Relaxed structures: Cu2ZnSiSe2Te2

A uniaxial stress strained Cu2ZnSiSe2Te2 along [001]. Positive strain is tensile. Indices refer to the conventional cell of the ordered crystal (Fmm2). The atoms and the rest of the lattice relaxed, so that the only stress is the imposed one.

Cu2ZnSiSe2Te2 (Fmm2), relaxed in LDA+U (VASP):
{"group": "Fmm2", "cell": {"a": 7.931, "b": 8.084, "c": 11.293}, "sites": [["Cu", "8b", 0.25, 0.25, 0.001], ["Se", "8d", 0.2382, 0, 0.609], ["Si", "4a", 0, 0, 0.7307], ["Te", "8c", 0, 0.2453, 0.8661], ["Zn", "4a", 0, 0, 0.2283]]}

Cu2ZnSiSe2Te2 (Fmm2), relaxed in HISS (our DFT code):
{"group": "Fmm2", "cell": {"a": 8.051, "b": 8.223, "c": 11.535}, "sites": [["Cu", "8b", 0.25, 0.25, 0.0002], ["Se", "8d", 0.2329, 0, 0.6127], ["Si", "4a", 0, 0, 0.73], ["Te", "8c", 0, 0.24, 0.8624], ["Zn", "4a", 0, 0, 0.2305]]}

Cu2ZnSiSe2Te2 (Fmm2), relaxed in LDA (CP2K):
{"group": "Fmm2", "cell": {"a": 7.996, "b": 8.112, "c": 11.325}, "sites": [["Cu", "8b", 0.25, 0.25, 0.0013], ["Se", "8d", 0.2377, 0, 0.6089], ["Si", "4a", 0, 0, 0.7297], ["Te", "8c", 0, 0.2436, 0.8661], ["Zn", "4a", 0, 0, 0.2289]]}

Cu2ZnSiSe2Te2 (Fmm2), -2% uniaxial strain along [001], relaxed in r2SCAN (our DFT code):
{"group": "Fmm2", "cell": {"a": 8.161, "b": 8.272, "c": 11.227}, "sites": [["Cu", "8b", 0.25, 0.25, 0.0002], ["Se", "8d", 0.2348, 0, 0.6099], ["Si", "4a", 0, 0, 0.7296], ["Te", "8c", 0, 0.2419, 0.8659], ["Zn", "4a", 0, 0, 0.2297]]}

Cu2ZnSiSe2Te2 (Fmm2), -2% uniaxial strain along [001], relaxed in PBEsol (our DFT code):
{"group": "Fmm2", "cell": {"a": 8.12, "b": 8.217, "c": 11.119}, "sites": [["Cu", "8b", 0.25, 0.25, 0.0006], ["Se", "8d", 0.2366, 0, 0.6084], ["Si", "4a", 0, 0, 0.7297], ["Te", "8c", 0, 0.2432, 0.8673], ["Zn", "4a", 0, 0, 0.229]]}

Cu2ZnSiSe2Te2 (Fmm2), -2% uniaxial strain along [001], relaxed in LDA+U (VASP):
{"group": "Fmm2", "cell": {"a": 7.997, "b": 8.141, "c": 11.068}, "sites": [["Cu", "8b", 0.25, 0.25, 0.0011], ["Se", "8d", 0.2379, 0, 0.6085], ["Si", "4a", 0, 0, 0.7305], ["Te", "8c", 0, 0.2452, 0.8667], ["Zn", "4a", 0, 0, 0.2281]]}

Cu2ZnSiSe2Te2 (Fmm2), -2% uniaxial strain along [001], relaxed in HISS (our DFT code):
{"group": "Fmm2", "cell": {"a": 8.112, "b": 8.278, "c": 11.305}, "sites": [["Cu", "8b", 0.25, 0.25, 0.0003], ["Se", "8d", 0.2325, 0, 0.612], ["Si", "4a", 0, 0, 0.7298], ["Te", "8c", 0, 0.2399, 0.8631], ["Zn", "4a", 0, 0, 0.2305]]}

Cu2ZnSiSe2Te2 (Fmm2), -2% uniaxial strain along [001], relaxed in HSE06 (VASP):
{"group": "Fmm2", "cell": {"a": 8.158, "b": 8.318, "c": 11.323}, "sites": [["Cu", "8b", 0.25, 0.25, 0.0003], ["Se", "8d", 0.2324, 0, 0.6112], ["Si", "4a", 0, 0, 0.7297], ["Te", "8c", 0, 0.2398, 0.864], ["Zn", "4a", 0, 0, 0.2304]]}

Cu2ZnSiSe2Te2 (Fmm2), -1% uniaxial strain along [001], relaxed in r2SCAN (our DFT code):
{"group": "Fmm2", "cell": {"a": 8.127, "b": 8.243, "c": 11.341}, "sites": [["Cu", "8b", 0.25, 0.25, 0.0001], ["Se", "8d", 0.235, 0, 0.6101], ["Si", "4a", 0, 0, 0.7298], ["Te", "8c", 0, 0.242, 0.8657], ["Zn", "4a", 0, 0, 0.2297]]}

Cu2ZnSiSe2Te2 (Fmm2), -1% uniaxial strain along [001], relaxed in PBEsol (our DFT code):
{"group": "Fmm2", "cell": {"a": 8.085, "b": 8.189, "c": 11.232}, "sites": [["Cu", "8b", 0.25, 0.25, 0.0006], ["Se", "8d", 0.2368, 0, 0.6086], ["Si", "4a", 0, 0, 0.7299], ["Te", "8c", 0, 0.2433, 0.867], ["Zn", "4a", 0, 0, 0.2291]]}

Cu2ZnSiSe2Te2 (Fmm2), -1% uniaxial strain along [001], relaxed in LDA+U (VASP):
{"group": "Fmm2", "cell": {"a": 7.964, "b": 8.112, "c": 11.181}, "sites": [["Cu", "8b", 0.25, 0.25, 0.001], ["Se", "8d", 0.2381, 0, 0.6088], ["Si", "4a", 0, 0, 0.7306], ["Te", "8c", 0, 0.2452, 0.8664], ["Zn", "4a", 0, 0, 0.2282]]}

Cu2ZnSiSe2Te2 (Fmm2), -1% uniaxial strain along [001], relaxed in HISS (our DFT code):
{"group": "Fmm2", "cell": {"a": 8.08, "b": 8.25, "c": 11.421}, "sites": [["Cu", "8b", 0.25, 0.25, 0.0003], ["Se", "8d", 0.2327, 0, 0.6123], ["Si", "4a", 0, 0, 0.7299], ["Te", "8c", 0, 0.2399, 0.8628], ["Zn", "4a", 0, 0, 0.2305]]}

Cu2ZnSiSe2Te2 (Fmm2), -1% uniaxial strain along [001], relaxed in HSE06 (VASP):
{"group": "Fmm2", "cell": {"a": 8.126, "b": 8.289, "c": 11.439}, "sites": [["Cu", "8b", 0.25, 0.25, 0.0003], ["Se", "8d", 0.2326, 0, 0.6115], ["Si", "4a", 0, 0, 0.7298], ["Te", "8c", 0, 0.2399, 0.8637], ["Zn", "4a", 0, 0, 0.2304]]}

Cu2ZnSiSe2Te2 (Fmm2), +1% uniaxial strain along [001], relaxed in r2SCAN (our DFT code):
{"group": "Fmm2", "cell": {"a": 8.062, "b": 8.188, "c": 11.57}, "sites": [["Cu", "8b", 0.25, 0.25, 0], ["Se", "8d", 0.2353, 0, 0.6105], ["Si", "4a", 0, 0, 0.73], ["Te", "8c", 0, 0.2422, 0.8651], ["Zn", "4a", 0, 0, 0.2298]]}

Cu2ZnSiSe2Te2 (Fmm2), +1% uniaxial strain along [001], relaxed in PBEsol (our DFT code):
{"group": "Fmm2", "cell": {"a": 8.016, "b": 8.134, "c": 11.459}, "sites": [["Cu", "8b", 0.25, 0.25, 0.0005], ["Se", "8d", 0.2371, 0, 0.6089], ["Si", "4a", 0, 0, 0.7302], ["Te", "8c", 0, 0.2434, 0.8665], ["Zn", "4a", 0, 0, 0.2293]]}

Cu2ZnSiSe2Te2 (Fmm2), +1% uniaxial strain along [001], relaxed in LDA+U (VASP):
{"group": "Fmm2", "cell": {"a": 7.9, "b": 8.055, "c": 11.407}, "sites": [["Cu", "8b", 0.25, 0.25, 0.0009], ["Se", "8d", 0.2383, 0, 0.6093], ["Si", "4a", 0, 0, 0.7308], ["Te", "8c", 0, 0.2453, 0.8658], ["Zn", "4a", 0, 0, 0.2284]]}

Cu2ZnSiSe2Te2 (Fmm2), +1% uniaxial strain along [001], relaxed in HISS (our DFT code):
{"group": "Fmm2", "cell": {"a": 8.021, "b": 8.196, "c": 11.651}, "sites": [["Cu", "8b", 0.25, 0.25, 0.0002], ["Se", "8d", 0.2331, 0, 0.613], ["Si", "4a", 0, 0, 0.7301], ["Te", "8c", 0, 0.24, 0.8621], ["Zn", "4a", 0, 0, 0.2306]]}

Cu2ZnSiSe2Te2 (Fmm2), +1% uniaxial strain along [001], relaxed in HSE06 (VASP):
{"group": "Fmm2", "cell": {"a": 8.067, "b": 8.236, "c": 11.67}, "sites": [["Cu", "8b", 0.25, 0.25, 0.0001], ["Se", "8d", 0.2329, 0, 0.6122], ["Si", "4a", 0, 0, 0.73], ["Te", "8c", 0, 0.2399, 0.863], ["Zn", "4a", 0, 0, 0.2305]]}

Cu2ZnSiSe2Te2 (Fmm2), +2% uniaxial strain along [001], relaxed in r2SCAN (our DFT code):
{"group": "Fmm2", "cell": {"a": 8.031, "b": 8.161, "c": 11.685}, "sites": [["Cu", "8b", 0.25, 0.25, 0.5], ["Se", "8d", 0.2355, 0, 0.6108], ["Si", "4a", 0, 0, 0.7301], ["Te", "8c", 0, 0.2423, 0.8648], ["Zn", "4a", 0, 0, 0.2299]]}

Cu2ZnSiSe2Te2 (Fmm2), +2% uniaxial strain along [001], relaxed in PBEsol (our DFT code):
{"group": "Fmm2", "cell": {"a": 7.983, "b": 8.107, "c": 11.573}, "sites": [["Cu", "8b", 0.25, 0.25, 0.0005], ["Se", "8d", 0.2372, 0, 0.6091], ["Si", "4a", 0, 0, 0.7303], ["Te", "8c", 0, 0.2434, 0.8662], ["Zn", "4a", 0, 0, 0.2293]]}

Cu2ZnSiSe2Te2 (Fmm2), +2% uniaxial strain along [001], relaxed in LDA+U (VASP):
{"group": "Fmm2", "cell": {"a": 7.869, "b": 8.028, "c": 11.519}, "sites": [["Cu", "8b", 0.25, 0.25, 0.0008], ["Se", "8d", 0.2384, 0, 0.6096], ["Si", "4a", 0, 0, 0.7309], ["Te", "8c", 0, 0.2454, 0.8655], ["Zn", "4a", 0, 0, 0.2285]]}

Cu2ZnSiSe2Te2 (Fmm2), +2% uniaxial strain along [001], relaxed in HISS (our DFT code):
{"group": "Fmm2", "cell": {"a": 7.992, "b": 8.17, "c": 11.767}, "sites": [["Cu", "8b", 0.25, 0.25, 0.0001], ["Se", "8d", 0.2333, 0, 0.6134], ["Si", "4a", 0, 0, 0.7302], ["Te", "8c", 0, 0.2401, 0.8618], ["Zn", "4a", 0, 0, 0.2306]]}

Cu2ZnSiSe2Te2 (Fmm2), +2% uniaxial strain along [001], relaxed in HSE06 (VASP):
{"group": "Fmm2", "cell": {"a": 8.035, "b": 8.208, "c": 11.786}, "sites": [["Cu", "8b", 0.25, 0.25, 0.0001], ["Se", "8d", 0.2331, 0, 0.6125], ["Si", "4a", 0, 0, 0.7302], ["Te", "8c", 0, 0.24, 0.8627], ["Zn", "4a", 0, 0, 0.2305]]}

Cu2ZnSiSe2Te2 (Fmm2), +2% uniaxial strain along [001], relaxed in LDA (CP2K):
{"group": "Fmm2", "cell": {"a": 7.932, "b": 8.059, "c": 11.55}, "sites": [["Cu", "8b", 0.25, 0.25, 0.0012], ["Se", "8d", 0.238, 0, 0.6093], ["Si", "4a", 0, 0, 0.7299], ["Te", "8c", 0, 0.2437, 0.8656], ["Zn", "4a", 0, 0, 0.2291]]}

Cu2ZnSiSe2Te2 (Fmm2), +2% uniaxial strain along [001], other dimensions held, relaxed in r2SCAN (our DFT code):
{"group": "Fmm2", "cell": {"a": 8.094, "b": 8.216, "c": 11.685}, "sites": [["Cu", "8b", 0.25, 0.25, 0.4998], ["Se", "8d", 0.235, 0, 0.6109], ["Si", "4a", 0, 0, 0.7299], ["Te", "8c", 0, 0.2417, 0.8649], ["Zn", "4a", 0, 0, 0.2304]]}

Cu2ZnSiSe2Te2 (Fmm2), +2% uniaxial strain along [001], other dimensions held, relaxed in PBEsol (our DFT code):
{"group": "Fmm2", "cell": {"a": 8.05, "b": 8.161, "c": 11.573}, "sites": [["Cu", "8b", 0.25, 0.25, 0.0002], ["Se", "8d", 0.2368, 0, 0.6092], ["Si", "4a", 0, 0, 0.73], ["Te", "8c", 0, 0.243, 0.8663], ["Zn", "4a", 0, 0, 0.2297]]}

Cu2ZnSiSe2Te2 (Fmm2), +2% uniaxial strain along [001], other dimensions held, relaxed in LDA+U (VASP):
{"group": "Fmm2", "cell": {"a": 7.931, "b": 8.084, "c": 11.519}, "sites": [["Cu", "8b", 0.25, 0.25, 0.0006], ["Se", "8d", 0.2381, 0, 0.6096], ["Si", "4a", 0, 0, 0.7307], ["Te", "8c", 0, 0.2449, 0.8656], ["Zn", "4a", 0, 0, 0.2289]]}

Cu2ZnSiSe2Te2 (Fmm2), +2% uniaxial strain along [001], other dimensions held, relaxed in HISS (our DFT code):
{"group": "Fmm2", "cell": {"a": 8.05, "b": 8.223, "c": 11.767}, "sites": [["Cu", "8b", 0.25, 0.25, 0.4999], ["Se", "8d", 0.2327, 0, 0.6135], ["Si", "4a", 0, 0, 0.73], ["Te", "8c", 0, 0.2396, 0.8617], ["Zn", "4a", 0, 0, 0.231]]}

Cu2ZnSiSe2Te2 (Fmm2), +2% uniaxial strain along [001], other dimensions held, relaxed in HSE06 (VASP):
{"group": "Fmm2", "cell": {"a": 8.095, "b": 8.262, "c": 11.786}, "sites": [["Cu", "8b", 0.25, 0.25, 0.4998], ["Se", "8d", 0.2325, 0, 0.6127], ["Si", "4a", 0, 0, 0.7299], ["Te", "8c", 0, 0.2395, 0.8626], ["Zn", "4a", 0, 0, 0.231]]}
